Relaxed structures: La2SiO5

In La2SiO5, one La atom in 8 (8-fold site) was replaced by Ti, Y or Ce. All runs used one cell of 32 atoms, in which the atoms and the lattice relaxed.

Ti substituting for La (8-fold site) in La2SiO5 (P21/c), 1 in 8, spin-polarized, relaxed in HSE06 (doubtful: the result may have an error that comes from the set-up or the analysis):
32
Lattice="2.1208 -0.0603 -6.6275 0.109 -7.6813 -0.031 -8.9795 0.1357 -0.0783" pbc="T T T"
O -3.251 -5.74 -6.628
Si -4.073 -4.37 -6.626
O 1.174 -2.957 -6.5
O 1.152 -6.697 -6.262
La -3.514 -1.293 -6.09
O -0.728 -4.459 -5.723
O -3.9 -3.577 -5.201
La 1.599 -1 -5.146
O -1.771 -7.426 -4.936
La -7.352 -4.694 -4.936
O -5.074 -0.531 -4.342
La -2.225 -4.925 -3.87
O -6.538 -2.658 -3.671
O -6.748 -6.637 -3.452
Si -1.72 -0.577 -3.503
O -2.878 -1.728 -3.428
O -0.209 -1.189 -3.315
Si -5.221 -7.121 -3.172
O -4.201 -5.921 -3.02
O 0.114 -4.791 -3.038
Ti -4.853 -2.136 -2.935
O -1.703 -7.095 -2.38
La -8.273 -2.748 -1.838
O -5.171 -0.449 -1.843
La 0.543 -6.701 -1.554
O -2.57 -4.105 -1.613
O -5.849 -3.161 -1.138
La -3.201 -6.388 -0.607
O -7.887 -0.843 -0.431
O -7.783 -4.646 -0.253
Si -2.524 -3.243 -0.235
O -3.362 -1.889 -0.102

Ti substituting for La (8-fold site) in La2SiO5 (P21/c), 1 in 8, spin-polarized, relaxed in PBEsol (doubtful: the result may have an error that comes from the set-up or the analysis):
32
Lattice="2.0965 -0.0645 -6.617 0.1108 -7.5904 -0.0357 -8.9368 0.1368 -0.0972" pbc="T T T"
O -3.293 -5.761 -6.684
Si -4.063 -4.351 -6.655
O 1.179 -2.924 -6.483
O 1.133 -6.62 -6.261
La -3.514 -1.267 -6.1
O -0.76 -4.403 -5.708
O -3.88 -3.554 -5.222
La 1.583 -0.989 -5.129
La -7.329 -4.638 -4.957
O -1.787 -7.301 -4.931
O -5.045 -0.531 -4.36
La -2.227 -4.83 -3.843
O -6.516 -2.644 -3.698
O -6.738 -6.562 -3.474
Si -1.723 -0.571 -3.506
O -2.866 -1.754 -3.448
O -0.197 -1.174 -3.312
Si -5.199 -7.036 -3.177
O -4.188 -5.82 -3.002
O 0.106 -4.732 -3.034
Ti -4.832 -2.138 -2.965
O -1.711 -7.01 -2.366
La -8.229 -2.71 -1.851
O -5.139 -0.48 -1.853
La 0.533 -6.624 -1.563
O -2.562 -4.037 -1.612
O -5.791 -3.131 -1.18
La -3.185 -6.331 -0.599
O -7.843 -0.83 -0.443
O -7.769 -4.582 -0.283
Si -2.511 -3.173 -0.227
O -3.308 -1.782 -0.074

Ti substituting for La (8-fold site) in La2SiO5 (P21/c), 1 in 8, spin-polarized, relaxed in r2SCAN (doubtful: the result may have an error that comes from the set-up or the analysis):
32
Lattice="2.1149 -0.0618 -6.6609 0.111 -7.6468 -0.0325 -8.9723 0.1375 -0.0844" pbc="T T T"
O -3.288 -5.766 -6.681
Si -4.073 -4.37 -6.677
O 1.182 -2.951 -6.525
O 1.144 -6.661 -6.295
La -3.516 -1.271 -6.131
O -0.759 -4.415 -5.754
O -3.913 -3.574 -5.248
La 1.578 -0.994 -5.168
La -7.332 -4.67 -4.968
O -1.772 -7.375 -4.945
O -5.059 -0.521 -4.374
La -2.234 -4.869 -3.878
O -6.53 -2.65 -3.694
O -6.748 -6.618 -3.476
O -2.865 -1.752 -3.463
Si -1.724 -0.578 -3.521
O -0.208 -1.185 -3.333
Si -5.214 -7.091 -3.195
O 0.112 -4.772 -3.061
O -4.213 -5.873 -3.03
Ti -4.84 -2.149 -2.964
O -1.717 -7.081 -2.381
La -8.272 -2.736 -1.851
O -5.158 -0.459 -1.866
La 0.546 -6.677 -1.569
O -2.565 -4.057 -1.614
O -5.812 -3.167 -1.154
La -3.202 -6.372 -0.605
O -7.875 -0.84 -0.437
O -7.784 -4.621 -0.272
Si -2.518 -3.203 -0.229
O -3.315 -1.818 -0.089

Y substituting for La (8-fold site) in La2SiO5 (P21/c), 1 in 8, relaxed in HSE06:
32
Lattice="2.2429 0.0025 -6.5368 -0.0073 -7.7171 0.0004 -9.191 -0.0091 0.0216" pbc="T T T"
O 1.127 -6.717 -6.203
O -3.282 -5.655 -6.188
Si -4.256 -4.384 -6.239
La -3.576 -1.262 -5.879
O -0.725 -4.434 -5.7
La -7.414 -1.002 -5.023
O -1.724 -7.461 -4.914
La 1.574 -4.815 -4.786
O -4.119 -3.562 -4.819
O -5.154 -0.696 -4.107
La -2.266 -5.088 -3.868
O -6.853 -2.888 -3.544
O -2.648 -1.732 -3.468
Si -1.566 -0.548 -3.495
O -6.945 -6.739 -3.305
O -0.031 -1.046 -3.238
Si -5.424 -7.24 -2.991
O 0.007 -4.817 -2.95
O -4.359 -6.055 -2.95
Y -4.711 -2.522 -2.621
O -1.786 -7.091 -2.367
O -2.965 -4.093 -1.723
La -8.46 -2.886 -1.741
O -5.29 -0.373 -1.6
La 0.468 -6.727 -1.502
O -6.147 -3.266 -0.86
La -3.386 -6.49 -0.609
Si -2.698 -3.293 -0.318
O -3.667 -2.018 -0.345
O -8.069 -0.985 -0.296
O -8.042 -4.819 -0.027
O -1.14 -2.877 -0.023

Y substituting for La (8-fold site) in La2SiO5 (P21/c), 1 in 8, relaxed in PBEsol:
32
Lattice="2.2245 0.0053 -6.5267 -0.0091 -7.6238 0.0031 -9.1571 -0.0111 0.0073" pbc="T T T"
O 1.106 -6.635 -6.201
O -3.295 -5.644 -6.168
Si -4.253 -4.349 -6.235
La -3.569 -1.231 -5.882
O -0.751 -4.37 -5.682
La -7.391 -0.985 -5.022
O -1.712 -7.359 -4.906
La 1.549 -4.749 -4.791
O -4.123 -3.514 -4.813
O -5.13 -0.689 -4.123
La -2.263 -5.013 -3.859
O -6.83 -2.859 -3.548
O -2.634 -1.759 -3.481
Si -1.559 -0.557 -3.491
O -6.95 -6.649 -3.33
O -0.01 -1.038 -3.219
Si -5.418 -7.137 -2.998
O -4.358 -5.937 -2.94
O -0.004 -4.757 -2.947
Y -4.704 -2.508 -2.636
O -1.797 -7.003 -2.353
O -2.965 -4.047 -1.722
La -8.419 -2.858 -1.74
O -5.29 -0.379 -1.611
La 0.458 -6.651 -1.509
O -6.1 -3.236 -0.873
La -3.379 -6.426 -0.608
O -3.633 -1.927 -0.359
Si -2.687 -3.23 -0.319
O -8.034 -0.975 -0.301
O -8.032 -4.771 -0.049
O -1.113 -2.84 -0.017

Y substituting for La (8-fold site) in La2SiO5 (P21/c), 1 in 8, relaxed in r2SCAN:
32
Lattice="2.2379 0.0039 -6.576 -0.0081 -7.6625 0.0018 -9.201 -0.0099 0.0113" pbc="T T T"
Si -4.267 -4.374 -6.286
O 1.112 -6.663 -6.246
O -3.323 -5.671 -6.219
La -3.58 -1.233 -5.925
O -0.762 -4.37 -5.73
La -7.433 -0.989 -5.06
O -1.713 -7.402 -4.922
O -4.142 -3.543 -4.867
La 1.568 -4.771 -4.826
O -5.147 -0.675 -4.148
La -2.276 -5.034 -3.885
O -6.853 -2.868 -3.569
O -2.635 -1.762 -3.505
Si -1.568 -0.561 -3.512
O -6.967 -6.687 -3.346
O -0.025 -1.044 -3.25
Si -5.44 -7.176 -3.023
O -4.39 -5.975 -2.961
O -0.005 -4.784 -2.971
Y -4.721 -2.52 -2.653
O -1.809 -7.061 -2.371
La -8.463 -2.872 -1.753
O -2.976 -4.055 -1.719
O -5.32 -0.378 -1.639
La 0.47 -6.686 -1.519
O -6.119 -3.27 -0.871
La -3.397 -6.462 -0.611
O -3.634 -1.937 -0.356
Si -2.702 -3.244 -0.319
O -8.072 -0.982 -0.299
O -8.055 -4.788 -0.043
O -1.133 -2.86 -0.026
